Hexagonal YCu3Al2 from first principles

The starting structure is a calculated one from the Open Quantum Materials Database.

How was it computed?
r2SCAN: meta-GGA DFT (our DFT code), gave the structure
HSE06: hybrid DFT (our DFT code), relaxed for itself

Computing times, on virtual CPUs of a shared AMD EPYC server
Method | k-points | One run
r2SCAN (our DFT code) | 9×9×10 | 28 s on 1 CPU
r2SCAN (VASP) | 9×9×10 | not given
r2SCAN+SOC (our DFT code) | 9×9×10 | 86 s on 1 CPU
HSE06 (our DFT code) | 7×7×8 | 47 s on 4 CPUs
One run is the wall time to compute the 6-atom cell from scratch, at fixed geometry with those k-points, plus any analysis of its bands, orbitals and charges, which differs between methods.

The plasma energy is the unscreened one, from the bands' slopes on the Fermi surface, which was sampled on a fine grid of its own, and not on the k-mesh. It is not the plasmon's energy, which is shifted by transitions between bands. Among metals that have been measured, Drude fits to optical data mostly come within 10% of such values for simple and noble metals. They are up to about 40% lower for transition metals and their compounds, and lower still for strongly correlated ones. The mean over directions is a root mean square. The product ρλ of resistivity and mean free path follows from the Fermi surface alone, which was sampled on a fine grid of its own, and not on the k-mesh. It assumes one mean free path λ for all electrons, and gives neither ρ nor λ by itself. The smaller it is, the less resistivity a thin film's or wire's surfaces add. As a guide to real films it is rough: among metals that have been measured, fits to resistivity against thickness match it for some, and are larger for most, at times tenfold. The mean over directions is a harmonic one. HSE06 tends to make a metal's bands too wide and its moments too large, so a GGA is often nearer to measurement.

Where are the atoms?
data_YCu3Al2
_symmetry_space_group_name_H-M 'P6/mmm'
_symmetry_Int_Tables_number 191
_cell_length_a 5.248
_cell_length_b 5.248
_cell_length_c 3.951
_cell_angle_alpha 90
_cell_angle_beta 90
_cell_angle_gamma 120
loop_
_atom_site_label
_atom_site_fract_x
_atom_site_fract_y
_atom_site_fract_z
Al1 0.3333 0.6667 0
Cu1 0 0.5 0.5
Y1 0 0 0

What does the calculation predict?
Formation energy (eV/atom): r2SCAN gives −0.391, HSE06 gives −0.381
Volume per atom (Å³): r2SCAN gives 15.71, HSE06 gives 16.06
Drude plasma energy (mean over directions), in eV: r2SCAN gives 5.43
Resistivity times mean free path, ρλ (mean over directions), in 10⁻¹⁶ Ω m²: r2SCAN gives 11.2

It has no band gap in r2SCAN. It has none in HSE06 either.

What is known of its stability?
At 0 K, PBEsol in our DFT code finds an imaginary vibration in a supercell of 72 atoms, which may only come from too few k-points, though BEEF-vdW in the program VASP finds no imaginary vibration at the zone centre.